Relaxed structures: InGaAlN3

In InGaAlN3, a fraction x of the In atoms was replaced by Y. Every composition used one cell of 12 atoms with 2 of these sites, and the atoms and the lattice relaxed.

InGaAlN3 (started in Imm2), relaxed in LAK (VASP):
{"group": "C2", "cell": {"a": 4.642, "b": 14.071, "c": 3.283, "beta": 134.96}, "sites": [["Al", "2a", 0, 0.9937, 0], ["Ga", "2a", 0, 0.342, 0], ["In", "2a", 0, 0.6643, 0], ["N", "2b", 0, 0.0647, 0.5], ["N", "2b", 0, 0.422, 0.5], ["N", "2b", 0, 0.7633, 0.5]]}

InGaAlN3 (Imm2), relaxed in LDA (CP2K):
{"group": "Imm2", "cell": {"a": 3.236, "b": 3.239, "c": 13.829}, "sites": [["Al", "2a", 0, 0, 0.9939], ["Ga", "2a", 0, 0, 0.3418], ["In", "2a", 0, 0, 0.6646], ["N", "2b", 0, 0.5, 0.0651], ["N", "2b", 0, 0.5, 0.4214], ["N", "2b", 0, 0.5, 0.7633]]}

YInGa2Al2N6 (C2), relaxed in LAK (VASP):
{"group": "C2", "cell": {"a": 4.668, "b": 14.307, "c": 4.663, "beta": 90.03}, "sites": [["Al", "2a", 0, 0.9916, 0], ["Al", "2b", 0, 0.4923, 0.5], ["Ga", "2a", 0, 0.3443, 0], ["Ga", "2b", 0, 0.843, 0.5], ["In", "2a", 0, 0.6641, 0], ["N", "4c", 0.2457, 0.7658, 0.2443], ["N", "4c", 0.2465, 0.5622, 0.7542], ["N", "4c", 0.2495, 0.9218, 0.7466], ["Y", "2b", 0, 0.165, 0.5]]}

YInGa2Al2N6 (C2), relaxed in LDA (CP2K):
{"group": "C2", "cell": {"a": 4.585, "b": 14.115, "c": 4.586, "beta": 90.03}, "sites": [["Al", "2a", 0, 0.0083, 0], ["Al", "2b", 0, 0.5074, 0.5], ["Ga", "2a", 0, 0.6561, 0], ["Ga", "2b", 0, 0.1573, 0.5], ["In", "2a", 0, 0.3359, 0], ["N", "4c", 0.2459, 0.2343, 0.7555], ["N", "4c", 0.2472, 0.4371, 0.2465], ["N", "4c", 0.2497, 0.0788, 0.2535], ["Y", "2b", 0, 0.8345, 0.5]]}

YGaAlN3 (Imm2), relaxed in PBEsol (VASP):
{"group": "Imm2", "cell": {"a": 3.328, "b": 3.334, "c": 14.033}, "sites": [["Al", "2a", 0, 0, 0.0094], ["Ga", "2a", 0, 0, 0.6554], ["N", "2b", 0, 0.5, 0.0789], ["N", "2b", 0, 0.5, 0.4383], ["N", "2b", 0, 0.5, 0.7328], ["Y", "2a", 0, 0, 0.3351]]}
